Relaxed structures: Zn4S2SeTe

In Zn4S2SeTe, one S atom in 8 was replaced by O, P or As. All runs used one cell of 32 atoms, in which the atoms and the lattice relaxed.

Zn4S2SeTe (P-4m2), relaxed in r2SCAN+D4:
{"group": "P-4m2", "cell": {"a": 3.986, "c": 11.172}, "sites": [["S", "2f", 0.5, 0.5, 0.2394], ["Se", "1a", 0, 0, 0], ["Te", "1d", 0, 0, 0.5], ["Zn", "2g", 0, 0.5, 0.3533], ["Zn", "2g", 0, 0.5, 0.874]]}

O substituting for S in Zn4S2SeTe (P-4m2), 1 in 8, relaxed in r2SCAN:
32
Lattice="0 7.9533 0 -7.9464 0 0 3.9732 3.9767 11.0434" pbc="T T T"
Zn -5.96 4.017 1.303
Zn -5.96 7.913 1.303
Zn -1.987 3.999 1.414
Zn -1.987 7.931 1.414
S -5.96 1.988 2.554
S -1.987 1.988 2.641
S -5.96 5.965 2.635
S -1.987 5.965 2.737
Zn -3.989 1.988 3.884
Zn 0.016 1.988 3.884
Zn -4.022 5.965 3.979
Zn 0.048 5.965 3.979
Te -4.016 3.938 5.583
Te 0.043 3.938 5.583
Te -4.016 7.992 5.583
Te 0.043 7.992 5.583
Zn -1.987 3.962 7.162
Zn -1.987 7.968 7.162
Zn 1.987 3.728 7.307
Zn 1.987 8.202 7.307
S -1.987 5.965 8.413
S 1.987 5.965 8.354
S -1.987 9.942 8.429
O 1.987 9.942 8.415
Zn -4.191 9.942 9.491
Zn 0.218 9.942 9.491
Zn -4.009 5.965 9.635
Zn 0.035 5.965 9.635
Se 0.047 7.997 10.981
Se 3.927 7.997 10.981
Se 0.047 11.886 10.981
Se 3.927 11.886 10.981

O substituting for S in Zn4S2SeTe (P-4m2), 1 in 8, relaxed in PBEsol:
32
Lattice="0 7.9 0 -7.8935 0 0 3.9467 3.95 10.9826" pbc="T T T"
Zn -5.92 3.989 1.3
Zn -5.92 7.861 1.3
Zn -1.973 3.974 1.411
Zn -1.973 7.876 1.411
S -5.92 1.975 2.541
S -1.973 1.975 2.628
S -5.92 5.925 2.623
S -1.973 5.925 2.727
Zn -3.963 1.975 3.86
Zn 0.017 1.975 3.86
Zn -3.995 5.925 3.956
Zn 0.049 5.925 3.956
Te -3.991 3.91 5.551
Te 0.045 3.91 5.551
Te -3.991 7.94 5.551
Te 0.045 7.94 5.551
Zn -1.973 3.936 7.12
Zn -1.973 7.914 7.12
Zn 1.973 3.707 7.269
Zn 1.973 8.143 7.269
S 1.973 5.925 8.3
S -1.973 5.925 8.363
S -1.973 9.875 8.381
O 1.973 9.875 8.37
Zn -4.156 9.875 9.438
Zn 0.209 9.875 9.438
Zn -3.982 5.925 9.579
Zn 0.035 5.925 9.579
Se 0.046 7.943 10.921
Se 3.901 7.943 10.921
Se 0.046 11.807 10.921
Se 3.901 11.807 10.921

O substituting for S in Zn4S2SeTe (P-4m2), 1 in 8, relaxed in r2SCAN+D4:
32
Lattice="0 7.9244 0 -7.9177 0 0 3.9589 3.9622 10.9932" pbc="T T T"
Zn -5.938 4.003 1.296
Zn -5.938 7.884 1.296
Zn -1.979 3.986 1.41
Zn -1.979 7.901 1.41
S -5.938 1.981 2.54
S -1.979 1.981 2.629
S -5.938 5.943 2.622
S -1.979 5.943 2.727
Zn -3.976 1.981 3.864
Zn 0.017 1.981 3.864
Zn -4.008 5.943 3.96
Zn 0.049 5.943 3.96
Te -4.002 3.923 5.558
Te 0.043 3.923 5.558
Te -4.002 7.964 5.558
Te 0.043 7.964 5.558
Zn -1.979 3.948 7.131
Zn -1.979 7.938 7.131
Zn 1.979 3.716 7.277
Zn 1.979 8.17 7.277
S 1.979 5.943 8.313
S -1.979 5.943 8.376
S -1.979 9.905 8.393
O 1.979 9.905 8.377
Zn -4.175 9.905 9.445
Zn 0.216 9.905 9.445
Zn -3.994 5.943 9.592
Zn 0.036 5.943 9.592
Se 0.047 7.969 10.93
Se 3.912 7.969 10.93
Se 0.047 11.842 10.93
Se 3.912 11.842 10.93

O substituting for S in Zn4S2SeTe (P-4m2), 1 in 8, relaxed in HSE06:
32
Lattice="0 7.9886 0 -7.9818 0 0 3.9909 3.9943 11.1366" pbc="T T T"
Zn -5.986 4.035 1.315
Zn -5.986 7.948 1.315
Zn -1.995 4.017 1.424
Zn -1.995 7.966 1.424
S -5.986 1.997 2.58
S -1.995 1.997 2.667
S -5.986 5.991 2.661
S -1.995 5.991 2.761
Zn -4.007 1.997 3.922
Zn 0.016 1.997 3.922
Zn -4.039 5.991 4.017
Zn 0.048 5.991 4.017
Te -4.034 3.954 5.63
Te 0.043 3.954 5.63
Te -4.034 8.029 5.63
Te 0.043 8.029 5.63
Zn -1.995 3.979 7.218
Zn -1.995 8.004 7.218
Zn 1.995 3.739 7.363
Zn 1.995 8.244 7.363
S 1.995 5.991 8.42
S -1.995 5.991 8.48
S -1.995 9.986 8.497
O 1.995 9.986 8.483
Zn -4.214 9.986 9.575
Zn 0.223 9.986 9.575
Zn -4.027 5.991 9.714
Zn 0.036 5.991 9.714
Se 0.047 8.032 11.073
Se 3.944 8.032 11.073
Se 0.047 11.94 11.073
Se 3.944 11.94 11.073

P substituting for S in Zn4S2SeTe (P-4m2), 1 in 8, relaxed in r2SCAN:
32
Lattice="0 8.0101 0 -7.8215 0 0 3.9108 4.005 11.4573" pbc="T T T"
Se -7.803 0.008 0
Se -3.929 0.008 0
Se -7.803 3.997 0
Se -3.929 3.997 0
Zn -1.955 3.989 1.417
Zn -1.955 8.026 1.417
Zn -5.866 3.985 1.462
Zn -5.866 8.03 1.462
S -1.955 2.003 2.735
S -5.866 6.008 2.724
S -1.955 6.008 2.685
S -5.866 2.003 2.769
Zn -3.892 6.008 4.003
Zn -0.018 6.008 4.003
Zn -3.899 2.003 4.058
Zn -0.012 2.003 4.058
Te -3.913 4.028 5.692
Te 0.002 4.028 5.692
Te -3.913 7.987 5.692
Te 0.002 7.987 5.692
Zn -1.955 3.986 7.462
Zn 1.955 3.952 7.507
Zn -1.955 8.029 7.462
Zn 1.955 8.064 7.507
S -1.955 6.008 8.702
S 1.955 6.008 8.685
S -1.955 10.013 8.719
P 1.955 10.013 8.695
Zn -3.927 6.008 10.035
Zn 0.016 6.008 10.035
Zn -3.976 10.013 10.017
Zn 0.065 10.013 10.017

P substituting for S in Zn4S2SeTe (P-4m2), 1 in 8, relaxed in PBEsol:
32
Lattice="0 7.958 0 -7.7586 0 0 3.8793 3.979 11.3934" pbc="T T T"
Zn -1.94 3.961 1.413
Zn -1.94 7.976 1.413
Zn -5.819 3.958 1.461
Zn -5.819 7.979 1.461
S -1.94 1.989 2.721
S -5.819 5.968 2.708
S -1.94 5.968 2.666
S -5.819 1.989 2.758
Zn -3.867 1.99 4.04
Zn -0.012 1.99 4.04
Zn -3.859 5.968 3.98
Zn -0.02 5.968 3.98
Te -3.883 4.004 5.66
Te 0.004 4.004 5.66
Te -3.883 7.933 5.66
Te 0.004 7.933 5.66
Zn -1.94 3.961 7.42
Zn -1.94 7.976 7.42
Zn 1.94 3.933 7.463
Zn 1.94 8.004 7.463
S 1.94 5.968 8.634
P 1.94 9.947 8.643
S -1.94 5.968 8.651
S -1.94 9.947 8.669
Zn -3.894 5.968 9.977
Zn 0.015 5.968 9.977
Zn -3.938 9.947 9.961
Zn 0.058 9.947 9.961
Se -3.859 3.986 11.391
Se -0.02 3.986 11.391
Se -3.859 7.951 11.391
Se -0.02 7.951 11.391

P substituting for S in Zn4S2SeTe (P-4m2), 1 in 8, relaxed in r2SCAN+D4:
32
Lattice="0 7.9792 0 -7.7876 0 0 3.8938 3.9896 11.4141" pbc="T T T"
Se -7.768 0.008 -0.001
Se -3.913 0.008 -0.001
Se -7.768 3.982 -0.001
Se -3.913 3.982 -0.001
Zn -1.947 3.973 1.412
Zn -1.947 7.996 1.412
Zn -5.841 3.97 1.459
Zn -5.841 7.999 1.459
S -1.947 1.995 2.724
S -5.841 5.984 2.713
S -1.947 5.984 2.673
S -5.841 1.995 2.759
Zn -3.882 1.995 4.043
Zn -0.012 1.995 4.043
Zn -3.875 5.984 3.987
Zn -0.019 5.984 3.987
Te -3.896 4.013 5.671
Te 0.002 4.013 5.671
Te -3.896 7.956 5.671
Te 0.002 7.956 5.671
Zn -1.947 3.971 7.436
Zn -1.947 7.998 7.436
Zn 1.947 3.938 7.478
Zn 1.947 8.03 7.478
S -1.947 5.984 8.668
S 1.947 5.984 8.65
S -1.947 9.974 8.688
P 1.947 9.974 8.662
Zn -3.91 5.984 9.997
Zn 0.016 5.984 9.997
Zn -3.957 9.974 9.979
Zn 0.063 9.974 9.979

As substituting for S in Zn4S2SeTe (P-4m2), 1 in 8, relaxed in r2SCAN:
32
Lattice="0 7.9695 0 -7.9368 0 0 3.9684 3.9848 11.4273" pbc="T T T"
Se -7.911 0.019 0.024
Se -3.994 0.019 0.024
Se -7.911 3.965 0.024
Se -3.994 3.965 0.024
Zn -1.984 3.964 1.405
Zn -1.984 7.99 1.405
Zn -5.953 3.954 1.469
Zn -5.953 8 1.469
S -1.984 1.992 2.74
S -5.953 5.977 2.731
S -1.984 5.977 2.671
S -5.953 1.992 2.798
Zn -3.943 5.977 3.971
Zn -0.026 5.977 3.971
Zn -3.95 1.992 4.052
Zn -0.018 1.992 4.052
Te -3.952 4.018 5.691
Te -0.016 4.018 5.691
Te -3.952 7.936 5.691
Te -0.016 7.936 5.691
Zn -1.984 3.971 7.424
Zn 1.984 3.996 7.388
Zn -1.984 7.983 7.424
Zn 1.984 7.958 7.388
S -1.984 5.977 8.691
S 1.984 5.977 8.676
S -1.984 9.962 8.701
As 1.984 9.962 8.663
Zn -3.977 5.977 9.994
Zn 0.009 5.977 9.994
Zn -3.98 9.962 10.022
Zn 0.012 9.962 10.022

As substituting for S in Zn4S2SeTe (P-4m2), 1 in 8, relaxed in PBEsol:
32
Lattice="0 7.9121 0 -7.8816 0 0 3.9408 3.9561 11.3651" pbc="T T T"
Se -7.855 0.019 0.022
Se -3.968 0.019 0.022
Se -7.855 3.937 0.022
Se -3.968 3.937 0.022
Zn -1.97 3.933 1.399
Zn -1.97 7.935 1.399
Zn -5.911 3.923 1.468
Zn -5.911 7.945 1.468
S -1.97 1.978 2.728
S -5.911 5.934 2.718
S -1.97 5.934 2.65
S -5.911 1.978 2.792
Zn -3.912 5.934 3.944
Zn -0.029 5.934 3.944
Zn -3.921 1.978 4.034
Zn -0.02 1.978 4.034
Te -3.923 3.993 5.661
Te -0.018 3.993 5.661
Te -3.923 7.875 5.661
Te -0.018 7.875 5.661
Zn 1.97 3.976 7.342
Zn 1.97 7.893 7.342
Zn -1.97 3.944 7.386
Zn -1.97 7.925 7.386
S -1.97 5.934 8.643
S 1.97 5.934 8.628
As 1.97 9.89 8.611
S -1.97 9.89 8.652
Zn -3.949 5.934 9.936
Zn 0.008 5.934 9.936
Zn -3.947 9.89 9.967
Zn 0.006 9.89 9.967

As substituting for S in Zn4S2SeTe (P-4m2), 1 in 8, relaxed in r2SCAN+D4:
32
Lattice="0 7.9435 0 -7.8986 0 0 3.9493 3.9718 11.3846" pbc="T T T"
Se -7.873 0.02 0.022
Se -3.975 0.02 0.022
Se -7.873 3.952 0.022
Se -3.975 3.952 0.022
Zn -1.975 3.95 1.401
Zn -1.975 7.965 1.401
Zn -5.924 3.942 1.466
Zn -5.924 7.974 1.466
S -1.975 1.986 2.73
S -5.924 5.958 2.72
S -1.975 5.958 2.657
S -5.924 1.986 2.788
Zn -3.932 1.986 4.037
Zn -0.018 1.986 4.037
Zn -3.923 5.958 3.955
Zn -0.027 5.958 3.955
Te -3.933 4.005 5.669
Te -0.016 4.005 5.669
Te -3.933 7.91 5.669
Te -0.016 7.91 5.669
Zn -1.975 3.958 7.399
Zn 1.975 3.985 7.363
Zn 1.975 7.93 7.363
Zn -1.975 7.957 7.399
S 1.975 5.958 8.644
As 1.975 9.929 8.628
S -1.975 5.958 8.658
S -1.975 9.929 8.668
Zn -3.957 5.958 9.957
Zn 0.008 5.958 9.957
Zn -3.96 9.929 9.987
Zn 0.011 9.929 9.987
